Relaxed structures: Ga5AlN6

A uniaxial stress strained Ga5AlN6 along [0001]. Positive strain is tensile. The atoms and the rest of the lattice relaxed, so that the only stress is the imposed one.

Ga5AlN6 (R3), -1.6% uniaxial strain along [0001], relaxed in PBE (VASP):
{"group": "R3", "cell": {"a": 5.564, "c": 15.383}, "sites": [["Al", "3a", 0, 0, 0.6676], ["Ga", "3a", 0, 0, 0.0017], ["Ga", "3a", 0, 0, 0.3337], ["Ga", "9b", 0.0005, 0.3353, 0.1674], ["N", "3a", 0, 0, 0.2064], ["N", "3a", 0, 0, 0.5439], ["N", "3a", 0, 0, 0.8748], ["N", "9b", 0.009, 0.3412, 0.3732]]}

Ga5AlN6 (R3), -0.8% uniaxial strain along [0001], relaxed in PBE (VASP):
{"group": "R3", "cell": {"a": 5.555, "c": 15.508}, "sites": [["Al", "3a", 0, 0, 0.6674], ["Ga", "3a", 0, 0, 0.0014], ["Ga", "3a", 0, 0, 0.3334], ["Ga", "9b", 0.0006, 0.3353, 0.1672], ["N", "3a", 0, 0, 0.2067], ["N", "3a", 0, 0, 0.5442], ["N", "3a", 0, 0, 0.875], ["N", "9b", 0.009, 0.3412, 0.3735]]}

Ga5AlN6 (R3), +0.8% uniaxial strain along [0001], relaxed in PBE (VASP):
{"group": "R3", "cell": {"a": 5.539, "c": 15.758}, "sites": [["Al", "3a", 0, 0, 0.333], ["Ga", "3a", 0, 0, 0.6671], ["Ga", "3a", 0, 0, 0.9992], ["Ga", "9b", 0.0019, 0.3339, 0.1667], ["N", "3a", 0, 0, 0.1245], ["N", "3a", 0, 0, 0.4553], ["N", "3a", 0, 0, 0.7928], ["N", "9b", 0.0011, 0.3254, 0.2927]]}

Ga5AlN6 (R3), +1.6% uniaxial strain along [0001], relaxed in PBE (VASP):
{"group": "R3", "cell": {"a": 5.532, "c": 15.883}, "sites": [["Al", "3a", 0, 0, 0.3332], ["Ga", "3a", 0, 0, 0.6673], ["Ga", "3a", 0, 0, 0.9995], ["Ga", "9b", 0.0019, 0.3339, 0.1669], ["N", "3a", 0, 0, 0.1244], ["N", "3a", 0, 0, 0.455], ["N", "3a", 0, 0, 0.7926], ["N", "9b", 0.0011, 0.3254, 0.2925]]}

Ga5AlN6 (R3), +1.6% uniaxial strain along [0001], other dimensions held, relaxed in PBE (VASP):
{"group": "R3", "cell": {"a": 5.547, "c": 15.883}, "sites": [["Al", "3a", 0, 0, 0.3331], ["Ga", "3a", 0, 0, 0.6672], ["Ga", "3a", 0, 0, 0.9994], ["Ga", "9b", 0.0019, 0.3339, 0.1668], ["N", "3a", 0, 0, 0.1244], ["N", "3a", 0, 0, 0.4551], ["N", "3a", 0, 0, 0.7926], ["N", "9b", 0.0011, 0.3254, 0.2926]]}
